Relaxed structures: ZrV2N

In ZrV2N, every Zr atom was replaced by Ti, Mo or Hf. Each began in the structure of ZrV2N, and the atoms and the lattice relaxed within its symmetry.

ZrV2N (P4/nmm), relaxed in AM05 (VASP):
{"group": "P4/nmm", "origin": 2, "cell": {"a": 3.174, "c": 10.11}, "sites": [["N", "2c", 0.25, 0.25, 0.1112], ["V", "2c", 0.25, 0.25, 0.3075], ["V", "2c", 0.25, 0.25, 0.5742], ["Zr", "2c", 0.25, 0.25, 0.8881]]}

ZrV2N (P4/nmm), relaxed in OFR2 (VASP):
{"group": "P4/nmm", "origin": 2, "cell": {"a": 3.192, "c": 10.115}, "sites": [["N", "2c", 0.25, 0.25, 0.1109], ["V", "2c", 0.25, 0.25, 0.3083], ["V", "2c", 0.25, 0.25, 0.5744], ["Zr", "2c", 0.25, 0.25, 0.8864]]}

ZrV2N (P4/nmm), relaxed in r2SCAN+SOC (our DFT code):
{"group": "P4/nmm", "origin": 2, "cell": {"a": 3.204, "c": 10.145}, "sites": [["N", "2c", 0.25, 0.25, 0.1104], ["V", "2c", 0.25, 0.25, 0.3082], ["V", "2c", 0.25, 0.25, 0.5748], ["Zr", "2c", 0.25, 0.25, 0.8857]]}

ZrV2N (P4/nmm), relaxed in vdW-DF-cx (SIESTA):
{"group": "P4/nmm", "origin": 2, "cell": {"a": 3.19, "c": 10.139}, "sites": [["N", "2c", 0.25, 0.25, 0.1109], ["V", "2c", 0.25, 0.25, 0.3078], ["V", "2c", 0.25, 0.25, 0.5748], ["Zr", "2c", 0.25, 0.25, 0.8875]]}

TiV2N (P4/nmm), relaxed in OFR2 (VASP):
{"group": "P4/nmm", "origin": 2, "cell": {"a": 3.012, "c": 10.158}, "sites": [["N", "2c", 0.25, 0.25, 0.1029], ["Ti", "2c", 0.25, 0.25, 0.9008], ["V", "2c", 0.25, 0.25, 0.294], ["V", "2c", 0.25, 0.25, 0.5737]]}

TiV2N (P4/nmm), relaxed in r2SCAN+SOC (our DFT code):
{"group": "P4/nmm", "origin": 2, "cell": {"a": 3.022, "c": 10.177}, "sites": [["N", "2c", 0.25, 0.25, 0.1028], ["Ti", "2c", 0.25, 0.25, 0.9008], ["V", "2c", 0.25, 0.25, 0.2937], ["V", "2c", 0.25, 0.25, 0.5738]]}

TiV2N (P4/nmm), relaxed in HSE06 (our DFT code):
{"group": "P4/nmm", "origin": 2, "cell": {"a": 3.013, "c": 10.07}, "sites": [["N", "2c", 0.25, 0.25, 0.1042], ["Ti", "2c", 0.25, 0.25, 0.9014], ["V", "2c", 0.25, 0.25, 0.2943], ["V", "2c", 0.25, 0.25, 0.5744]]}

MoV2N (P4/nmm), relaxed in PBEsol (our DFT code):
{"group": "P4/nmm", "origin": 2, "cell": {"a": 2.973, "c": 10.302}, "sites": [["Mo", "2c", 0.25, 0.25, 0.8753], ["N", "2c", 0.25, 0.25, 0.0948], ["V", "2c", 0.25, 0.25, 0.29], ["V", "2c", 0.25, 0.25, 0.5692]]}

MoV2N (P4/nmm), relaxed in OFR2 (VASP):
{"group": "P4/nmm", "origin": 2, "cell": {"a": 2.984, "c": 10.352}, "sites": [["Mo", "2c", 0.25, 0.25, 0.8739], ["N", "2c", 0.25, 0.25, 0.094], ["V", "2c", 0.25, 0.25, 0.2899], ["V", "2c", 0.25, 0.25, 0.5694]]}

MoV2N (P4/nmm), relaxed in r2SCAN+SOC (our DFT code):
{"group": "P4/nmm", "origin": 2, "cell": {"a": 2.991, "c": 10.384}, "sites": [["Mo", "2c", 0.25, 0.25, 0.8736], ["N", "2c", 0.25, 0.25, 0.0951], ["V", "2c", 0.25, 0.25, 0.2898], ["V", "2c", 0.25, 0.25, 0.5693]]}

MoV2N (P4/nmm), relaxed in HSE06 (our DFT code):
{"group": "P4/nmm", "origin": 2, "cell": {"a": 2.979, "c": 10.277}, "sites": [["Mo", "2c", 0.25, 0.25, 0.8734], ["N", "2c", 0.25, 0.25, 0.0956], ["V", "2c", 0.25, 0.25, 0.2898], ["V", "2c", 0.25, 0.25, 0.5686]]}

HfV2N (P4/nmm), relaxed in AM05 (VASP):
{"group": "P4/nmm", "origin": 2, "cell": {"a": 3.141, "c": 10.097}, "sites": [["Hf", "2c", 0.25, 0.25, 0.888], ["N", "2c", 0.25, 0.25, 0.1067], ["V", "2c", 0.25, 0.25, 0.306], ["V", "2c", 0.25, 0.25, 0.5752]]}

HfV2N (P4/nmm), relaxed in OFR2 (VASP):
{"group": "P4/nmm", "origin": 2, "cell": {"a": 3.157, "c": 10.096}, "sites": [["Hf", "2c", 0.25, 0.25, 0.8864], ["N", "2c", 0.25, 0.25, 0.1059], ["V", "2c", 0.25, 0.25, 0.3065], ["V", "2c", 0.25, 0.25, 0.5757]]}

HfV2N (P4/nmm), relaxed in r2SCAN+SOC (our DFT code):
{"group": "P4/nmm", "origin": 2, "cell": {"a": 3.171, "c": 10.122}, "sites": [["Hf", "2c", 0.25, 0.25, 0.885], ["N", "2c", 0.25, 0.25, 0.1055], ["V", "2c", 0.25, 0.25, 0.3071], ["V", "2c", 0.25, 0.25, 0.5761]]}

HfV2N (P4/nmm), relaxed in vdW-DF-cx (SIESTA):
{"group": "P4/nmm", "origin": 2, "cell": {"a": 3.162, "c": 10.126}, "sites": [["Hf", "2c", 0.25, 0.25, 0.8866], ["N", "2c", 0.25, 0.25, 0.1066], ["V", "2c", 0.25, 0.25, 0.3069], ["V", "2c", 0.25, 0.25, 0.5757]]}

TiV2N (P4/nmm), held on the lattice of ZrV2N, relaxed in r2SCAN (our DFT code):
{"group": "P4/nmm", "origin": 2, "cell": {"a": 3.204, "c": 10.146}, "sites": [["N", "2c", 0.25, 0.25, 0.1025], ["Ti", "2c", 0.25, 0.25, 0.8999], ["V", "2c", 0.25, 0.25, 0.2933], ["V", "2c", 0.25, 0.25, 0.5759]]}

TiV2N (P4/nmm), held on the lattice of ZrV2N, relaxed in PBEsol (our DFT code):
{"group": "P4/nmm", "origin": 2, "cell": {"a": 3.176, "c": 10.104}, "sites": [["N", "2c", 0.25, 0.25, 0.1033], ["Ti", "2c", 0.25, 0.25, 0.901], ["V", "2c", 0.25, 0.25, 0.2937], ["V", "2c", 0.25, 0.25, 0.5753]]}

TiV2N (P4/nmm), held on the lattice of ZrV2N, relaxed in OFR2 (VASP):
{"group": "P4/nmm", "origin": 2, "cell": {"a": 3.192, "c": 10.115}, "sites": [["N", "2c", 0.25, 0.25, 0.1025], ["Ti", "2c", 0.25, 0.25, 0.8998], ["V", "2c", 0.25, 0.25, 0.2938], ["V", "2c", 0.25, 0.25, 0.5758]]}

TiV2N (P4/nmm), held on the lattice of ZrV2N, relaxed in r2SCAN+SOC (our DFT code):
{"group": "P4/nmm", "origin": 2, "cell": {"a": 3.204, "c": 10.143}, "sites": [["N", "2c", 0.25, 0.25, 0.1026], ["Ti", "2c", 0.25, 0.25, 0.8999], ["V", "2c", 0.25, 0.25, 0.2933], ["V", "2c", 0.25, 0.25, 0.5759]]}

TiV2N (P4/nmm), held on the lattice of ZrV2N, relaxed in HSE06 (our DFT code):
{"group": "P4/nmm", "origin": 2, "cell": {"a": 3.197, "c": 10.043}, "sites": [["N", "2c", 0.25, 0.25, 0.1037], ["Ti", "2c", 0.25, 0.25, 0.9004], ["V", "2c", 0.25, 0.25, 0.2942], ["V", "2c", 0.25, 0.25, 0.5767]]}
